Relaxed structures: Ag5Al7

In Ag5Al7, one Ag atom in 10 (site 1 of 4) was replaced by Cd or Au. All runs used one cell of 24 atoms, in which the atoms and the lattice relaxed.

Ag5Al7 (Pm), relaxed in r2SCAN+rVV10+SOC (our DFT code):
{"group": "Pm", "cell": {"a": 6.217, "b": 3.864, "c": 8.712, "beta": 110.86}, "sites": [["Ag", "1a", 0.0021, 0, 0.0042], ["Ag", "1a", 0.4974, 0, 0.9947], ["Ag", "1a", 0.8298, 0, 0.6591], ["Ag", "1b", 0.3442, 0.5, 0.1838], ["Ag", "1b", 0.8396, 0.5, 0.1838], ["Al", "1a", 0.1694, 0, 0.3382], ["Al", "1a", 0.3344, 0, 0.6697], ["Al", "1a", 0.6669, 0, 0.334], ["Al", "1b", 0.0094, 0.5, 0.5114], ["Al", "1b", 0.1642, 0.5, 0.8436], ["Al", "1b", 0.5023, 0.5, 0.5115], ["Al", "1b", 0.679, 0.5, 0.8436]]}

Ag5Al7 (Pm), relaxed in HSE06 (our DFT code):
{"group": "Pm", "cell": {"a": 6.449, "b": 3.837, "c": 8.781, "beta": 111.53}, "sites": [["Ag", "1a", 0.0024, 0, 0.0046], ["Ag", "1a", 0.4964, 0, 0.9932], ["Ag", "1a", 0.8287, 0, 0.6579], ["Ag", "1b", 0.3461, 0.5, 0.1847], ["Ag", "1b", 0.8388, 0.5, 0.1846], ["Al", "1a", 0.1694, 0, 0.3391], ["Al", "1a", 0.3349, 0, 0.6694], ["Al", "1a", 0.6674, 0, 0.3343], ["Al", "1b", 0.0125, 0.5, 0.5122], ["Al", "1b", 0.1606, 0.5, 0.8428], ["Al", "1b", 0.4997, 0.5, 0.512], ["Al", "1b", 0.6821, 0.5, 0.8428]]}

Cd substituting for Ag (site 1 of 4) in Ag5Al7 (Pm), 1 in 10, relaxed in r2SCAN (our DFT code):
24
Lattice="3.9191 6.1942 0.0047 -3.9191 6.1942 0.0047 0 -3.0907 8.2444" pbc="T T T"
Ag 0 -0.002 0.026
Cd 0 6.204 0.032
Ag -1.966 4.636 1.523
Ag 1.966 4.636 1.523
Ag -1.975 7.758 1.526
Ag 1.975 7.758 1.526
Al 0 0.007 2.786
Al 0 3.112 2.778
Al 0 9.282 2.77
Al 0 6.186 2.859
Al -1.978 4.652 4.216
Al 1.978 4.652 4.216
Al -1.942 7.739 4.218
Al 1.942 7.739 4.218
Ag 0 3.093 5.446
Ag 0 9.293 5.444
Al 0 0.073 5.506
Al 0 6.122 5.539
Al -2.038 1.548 6.931
Al 2.038 1.548 6.931
Al -2.045 4.661 6.932
Al 2.045 4.661 6.932
Ag 0 0.034 8.215
Ag 0 6.181 8.233

Cd substituting for Ag (site 1 of 4) in Ag5Al7 (Pm), 1 in 10, relaxed in PBEsol (our DFT code):
24
Lattice="3.9054 6.2019 0.006 -3.9054 6.2019 0.006 0 -3.0927 8.1812" pbc="T T T"
Ag 0 -0.003 0.027
Cd 0 6.211 0.025
Ag -1.96 4.644 1.512
Ag 1.96 4.644 1.512
Ag -1.968 7.767 1.516
Ag 1.968 7.767 1.516
Al 0 0.007 2.74
Al 0 3.118 2.73
Al 0 9.294 2.725
Al 0 6.196 2.819
Al -1.972 1.553 4.188
Al 1.972 1.553 4.188
Al -1.975 4.654 4.192
Al 1.975 4.654 4.192
Ag 0 3.102 5.39
Ag 0 9.303 5.393
Al 0 0.082 5.468
Al 0 6.122 5.502
Al -2.038 1.56 6.903
Al 2.038 1.56 6.903
Al -2.047 4.658 6.905
Al 2.047 4.658 6.905
Ag 0 0.041 8.156
Ag 0 6.185 8.173

Cd substituting for Ag (site 1 of 4) in Ag5Al7 (Pm), 1 in 10, relaxed in GAM (VASP):
24
Lattice="3.9233 5.9696 0.0051 -3.9233 5.9696 0.0051 0 -2.9784 8.6299" pbc="T T T"
Ag 0 -0.001 0.008
Cd 0 5.974 0.044
Ag -1.977 4.472 1.593
Ag 1.977 4.472 1.593
Ag -1.979 7.47 1.596
Ag 1.979 7.47 1.596
Al 0 0.003 2.998
Al 0 3 2.996
Al 0 5.968 3.039
Al 0 8.946 2.992
Al -1.963 1.479 4.388
Al 1.963 1.479 4.388
Al -1.973 4.496 4.393
Al 1.973 4.496 4.393
Al 0 0.032 5.753
Ag 0 2.991 5.761
Al 0 5.945 5.767
Ag 0 8.95 5.754
Al -1.999 1.465 7.177
Al 1.999 1.465 7.177
Al -2.009 4.517 7.178
Al 2.009 4.517 7.178
Ag 0 0.016 8.622
Ag 0 5.969 8.625

Cd substituting for Ag (site 1 of 4) in Ag5Al7 (Pm), 1 in 10, relaxed in r2SCAN+rVV10+SOC (our DFT code):
24
Lattice="3.9087 6.1559 0.0054 -3.9087 6.1559 0.0054 0 -3.0706 8.2258" pbc="T T T"
Ag 0 -0.001 0.028
Cd 0 6.166 0.034
Ag -1.96 4.608 1.515
Ag 1.96 4.608 1.515
Ag -1.969 7.709 1.519
Ag 1.969 7.709 1.519
Al 0 0.005 2.776
Al 0 3.093 2.771
Al 0 9.227 2.763
Al 0 6.148 2.851
Al -1.97 1.538 4.203
Al 1.97 1.538 4.203
Al -1.973 4.622 4.207
Al 1.973 4.622 4.207
Ag 0 3.075 5.438
Ag 0 9.233 5.436
Al 0 0.07 5.496
Al 0 6.087 5.527
Al -2.029 1.542 6.919
Al 2.029 1.542 6.919
Al -2.038 4.631 6.92
Al 2.038 4.631 6.92
Ag 0 0.034 8.202
Ag 0 6.146 8.217

Cd substituting for Ag (site 1 of 4) in Ag5Al7 (Pm), 1 in 10, relaxed in HSE06 (our DFT code):
24
Lattice="3.9377 6.3118 0.003 -3.9377 6.3118 0.003 0 -3.1516 8.226" pbc="T T T"
Ag 0 -0.003 0.03
Cd 0 6.321 0.028
Ag -1.975 4.723 1.518
Ag 1.975 4.723 1.518
Ag -1.987 7.905 1.52
Ag 1.987 7.905 1.52
Al 0 0.006 2.785
Al 0 3.17 2.764
Al 0 9.456 2.755
Al 0 6.303 2.858
Al -1.989 1.579 4.205
Al 1.989 1.579 4.205
Al -1.987 4.735 4.207
Al 1.987 4.735 4.207
Ag 0 3.151 5.429
Ag 0 9.47 5.425
Al 0 0.08 5.49
Al 0 6.23 5.527
Al -2.058 1.577 6.915
Al 2.058 1.577 6.915
Al -2.063 4.746 6.915
Al 2.063 4.746 6.915
Ag 0 0.038 8.192
Ag 0 6.292 8.213

Au substituting for Ag (site 1 of 4) in Ag5Al7 (Pm), 1 in 10, relaxed in r2SCAN (our DFT code):
24
Lattice="3.8644 6.2825 0.0017 -3.8644 6.2825 0.0017 0 -3.1391 8.1504" pbc="T T T"
Ag 0 0.004 0.038
Ag -1.936 4.682 1.513
Ag 1.936 4.682 1.513
Ag -1.925 7.884 1.513
Ag 1.925 7.884 1.513
Al 0 3.127 2.713
Al 0 6.282 2.707
Al 0 9.435 2.743
Al 0 0.003 2.763
Al -1.92 4.756 4.177
Al 1.92 4.756 4.177
Al -1.927 7.81 4.178
Al 1.927 7.81 4.178
Ag 0 3.135 5.314
Ag 0 9.432 5.385
Al 0 -0.021 5.463
Al 0 6.3 5.453
Al -1.889 1.638 6.893
Al 1.889 1.638 6.893
Al -1.885 4.65 6.893
Al 1.885 4.65 6.893
Ag 0 -0.05 8.101
Au 0 3.143 8.148
Ag 0 6.342 8.097

Au substituting for Ag (site 1 of 4) in Ag5Al7 (Pm), 1 in 10, relaxed in PBEsol (our DFT code):
24
Lattice="3.8381 6.2982 0.0005 -3.8381 6.2982 0.0005 0 -3.1484 8.1108" pbc="T T T"
Ag 0 0.003 0.032
Ag -1.923 4.694 1.505
Ag 1.923 4.694 1.505
Ag -1.913 7.903 1.505
Ag 1.913 7.903 1.505
Al 0 0.003 2.722
Al 0 3.139 2.679
Al 0 6.296 2.674
Al 0 9.454 2.703
Al -1.911 4.76 4.16
Al 1.911 4.76 4.16
Al -1.913 7.836 4.161
Al 1.913 7.836 4.161
Ag 0 3.143 5.283
Ag 0 9.455 5.344
Al 0 -0.014 5.438
Al 0 6.309 5.429
Al -1.884 1.646 6.878
Al 1.884 1.646 6.878
Al -1.881 4.655 6.878
Al 1.881 4.655 6.878
Ag 0 -0.046 8.064
Au 0 3.149 8.107
Ag 0 6.349 8.061

Au substituting for Ag (site 1 of 4) in Ag5Al7 (Pm), 1 in 10, relaxed in GAM (VASP) (doubtful: it relaxed to a cell whose proportions differ from the given one's by over 8%):
24
Lattice="3.9104 5.9775 0.0091 -3.9104 5.9775 0.0091 0 -2.9772 8.5437" pbc="T T T"
Ag 0 0.003 0.017
Ag -1.961 4.48 1.576
Ag 1.961 4.48 1.576
Ag -1.952 7.482 1.582
Ag 1.952 7.482 1.582
Al 0 2.992 2.941
Al 0 5.977 2.942
Al 0 0.006 2.97
Al 0 8.974 2.969
Al -1.954 4.515 4.359
Al 1.954 4.515 4.359
Al -1.95 7.45 4.364
Al 1.95 7.45 4.364
Al 0 -0.003 5.713
Ag 0 2.994 5.659
Al 0 5.99 5.71
Ag 0 8.972 5.721
Al -1.931 1.498 7.149
Al 1.931 1.498 7.149
Al -1.933 4.498 7.152
Al 1.933 4.498 7.152
Ag 0 -0.003 8.537
Au 0 3.002 8.534
Ag 0 6.008 8.535

Au substituting for Ag (site 1 of 4) in Ag5Al7 (Pm), 1 in 10, relaxed in r2SCAN+rVV10+SOC (our DFT code):
24
Lattice="3.8564 6.2379 0.0016 -3.8564 6.2379 0.0016 0 -3.1169 8.1295" pbc="T T T"
Ag 0 0.003 0.039
Ag -1.931 4.651 1.504
Ag 1.931 4.651 1.504
Ag -1.921 7.826 1.505
Ag 1.921 7.826 1.505
Al 0 3.106 2.705
Al 0 6.238 2.696
Al 0 9.369 2.734
Al 0 0.002 2.751
Al -1.916 4.717 4.164
Al 1.916 4.717 4.164
Al -1.923 7.761 4.166
Al 1.923 7.761 4.166
Ag 0 3.113 5.306
Al 0 -0.022 5.449
Al 0 6.256 5.439
Ag 0 9.367 5.376
Al -1.885 1.624 6.879
Al 1.885 1.624 6.879
Al -1.879 4.617 6.879
Al 1.879 4.617 6.879
Ag 0 -0.05 8.083
Au 0 3.12 8.129
Ag 0 6.295 8.082

Au substituting for Ag (site 1 of 4) in Ag5Al7 (Pm), 1 in 10, relaxed in HSE06 (our DFT code):
24
Lattice="3.8289 6.4704 -0.0013 -3.8289 6.4704 -0.0013 0 -3.2368 8.1485" pbc="T T T"
Ag 0 0.003 0.046
Au 0 6.469 -0.001
Ag -1.91 4.816 1.511
Ag 1.91 4.816 1.511
Ag -1.898 8.123 1.509
Ag 1.898 8.123 1.509
Al 0 3.212 2.709
Al 0 6.467 2.707
Al 0 9.724 2.737
Al 0 0 2.765
Al -1.901 4.91 4.177
Al 1.901 4.91 4.177
Al -1.906 8.028 4.177
Al 1.906 8.028 4.177
Ag 0 3.222 5.309
Al 0 6.484 5.446
Ag 0 9.717 5.375
Al 0 -0.017 5.459
Al -1.869 1.706 6.888
Al 1.869 1.706 6.888
Al -1.86 4.766 6.886
Al 1.86 4.766 6.886
Ag 0 -0.06 8.088
Ag 0 6.53 8.081
